Relaxed structures: Cu2CdGeS2Te2

In Cu2CdGeS2Te2, one Te atom in 8 was replaced by Cl or I. All runs used one cell of 32 atoms, in which the atoms and the lattice relaxed.

Cu2CdGeS2Te2 (C2), relaxed in r2SCAN:
{"group": "C2", "cell": {"a": 12.496, "b": 5.834, "c": 5.841, "beta": 116.12}, "sites": [["Cd", "2a", 0, 0.4785, 0], ["Cu", "4c", 0.2499, 0.4987, 0.6971], ["Ge", "2b", 0, 0.039, 0.5], ["S", "4c", 0.1306, 0.2419, 0.3982], ["Te", "4c", 0.1421, 0.7785, 0.8718]]}

Cu2CdGeS2Te2 (C2), relaxed in PBEsol:
{"group": "C2", "cell": {"a": 12.402, "b": 5.775, "c": 5.805, "beta": 116.3}, "sites": [["Cd", "2a", 0, 0.4828, 0], ["Cu", "4c", 0.2494, 0.9953, 0.3039], ["Ge", "2b", 0, 0.0416, 0.5], ["S", "4c", 0.1321, 0.2438, 0.3945], ["Te", "4c", 0.1446, 0.7765, 0.8727]]}

Cl substituting for Te in Cu2CdGeS2Te2 (C2), 1 in 8, relaxed in r2SCAN:
32
Lattice="2.4811 5.856 -5.2505 -2.602 5.7929 5.1215 12.5435 -0.1294 0.1272" pbc="T T T"
Cu 4.902 5.862 -3.661
S 9.399 4.272 -3.174
S 3.077 7.178 -3.155
Ge 7.535 3.103 -2.588
Ge 13.68 5.886 -2.546
Ge 7.353 8.93 -2.295
S 5.672 4.351 -2.084
S 11.772 7.1 -2.05
Cu 3.816 8.827 -1.723
Cu 3.929 2.943 -1.554
Cu 10.227 5.537 -1.49
Te 1.955 10.356 -0.768
Te 8.345 1.531 -0.662
Te 2.05 4.528 -0.731
Cl 8.429 6.925 -0.226
Cd 6.006 11.502 -0.123
Cd 0.055 2.714 0.037
Cd 12.387 8.506 0.006
Cd 6.264 5.588 0.106
Te 4.196 7.462 0.493
Te 10.251 10.241 0.554
Te 4.165 1.699 0.734
Te 10.462 4.279 0.734
Cu 2.268 5.981 1.388
Cu 8.553 2.759 1.641
Cu 8.552 8.612 1.622
S 0.517 7.301 1.973
S 6.839 4.176 2.102
Ge -1.316 6.019 2.507
S 2.947 4.468 2.931
S 9.355 7.107 3.158
Cu 7.589 5.725 3.551

Cl substituting for Te in Cu2CdGeS2Te2 (C2), 1 in 8, relaxed in PBEsol:
32
Lattice="2.466 5.8016 -5.2003 -2.5871 5.736 5.0686 12.4486 -0.1295 0.1158" pbc="T T T"
Cu 4.869 5.803 -3.622
S 9.361 4.232 -3.171
S 3.083 7.114 -3.135
Ge 7.481 3.079 -2.567
Ge 13.574 5.831 -2.52
Ge 7.307 8.842 -2.22
S 5.604 4.322 -2.064
S 11.656 7.042 -2.019
Cu 3.793 8.735 -1.719
Cu 3.916 2.908 -1.532
Cu 10.135 5.488 -1.49
Te 1.962 10.254 -0.756
Te 2.052 4.463 -0.702
Te 8.305 1.499 -0.65
Cl 8.364 6.846 -0.254
Cd 5.962 11.402 -0.123
Cd 0.043 2.688 0.035
Cd 12.298 8.445 -0.001
Cd 6.196 5.526 0.109
Te 4.142 7.38 0.466
Te 10.158 10.15 0.51
Te 4.129 1.688 0.741
Te 10.354 4.217 0.698
Cu 2.243 5.924 1.379
Cu 8.478 8.509 1.533
Cu 8.485 2.712 1.628
S 0.536 7.252 1.946
S 6.8 4.126 2.073
Ge -1.309 5.969 2.47
S 2.909 4.429 2.906
S 9.26 7.065 3.096
Cu 7.547 5.676 3.485

I substituting for Te in Cu2CdGeS2Te2 (C2), 1 in 8, relaxed in r2SCAN:
32
Lattice="2.5549 5.8713 -5.2792 -2.5994 5.8395 5.2222 12.5878 -0.0481 0.0646" pbc="T T T"
Cu 4.937 5.866 -3.697
S 9.457 4.339 -3.188
S 3.168 7.241 -3.159
Ge 7.586 3.128 -2.613
Ge 13.839 6.019 -2.592
S 5.678 4.342 -2.133
S 11.926 7.211 -2.086
Cu 3.857 8.825 -1.65
Cu 3.923 2.935 -1.608
Cu 10.356 5.635 -1.558
Te 8.398 1.588 -0.661
Te 2.111 4.566 -0.708
Te 2.028 10.409 -0.72
I 8.381 7.277 -0.504
Cd 6.177 11.594 -0.065
Cd 0.08 2.766 0.041
Cd 12.514 8.61 0.002
Cd 6.123 5.542 0.074
Te 4.178 7.502 0.602
Te 10.411 10.382 0.641
Te 4.153 1.653 0.658
Te 10.528 4.428 0.722
Cu 2.317 5.928 1.513
Cu 8.658 2.851 1.614
Cu 8.694 8.853 1.824
S 0.565 7.302 2.035
S 6.982 4.326 2.101
Ge -1.294 6.069 2.585
Ge 4.947 3.218 2.67
S 2.959 4.437 3.101
S 9.414 7.224 3.224
Cu 7.636 5.842 3.653

I substituting for Te in Cu2CdGeS2Te2 (C2), 1 in 8, relaxed in PBEsol:
32
Lattice="2.5522 5.8141 -5.2378 -2.5787 5.7854 5.193 12.4786 -0.0287 0.0387" pbc="T T T"
Cu 4.896 5.799 -3.665
S 9.413 4.328 -3.178
S 3.182 7.187 -3.151
Ge 7.531 3.116 -2.602
Ge 13.729 5.988 -2.585
S 5.606 4.315 -2.111
S 11.804 7.182 -2.067
Cu 3.901 2.9 -1.607
Cu 10.246 5.635 -1.56
Cu 3.845 8.715 -1.632
Te 2.117 4.5 -0.68
Te 2.057 10.298 -0.695
Te 8.349 1.575 -0.65
I 8.303 7.264 -0.535
Cd 6.159 11.497 -0.06
Cd 0.062 2.752 0.034
Cd 12.438 8.549 -0.004
Cd 6.079 5.512 0.06
Te 4.096 1.62 0.636
Te 4.123 7.417 0.599
Te 10.333 10.288 0.611
Te 10.41 4.409 0.68
Cu 2.315 5.833 1.524
Cu 8.588 2.837 1.592
Cu 8.618 8.775 1.76
S 0.614 7.231 2.021
S 6.955 4.314 2.07
Ge 4.922 3.203 2.607
Ge -1.278 6.023 2.573
S 2.933 4.369 3.11
S 9.303 7.194 3.183
Cu 7.582 5.799 3.622
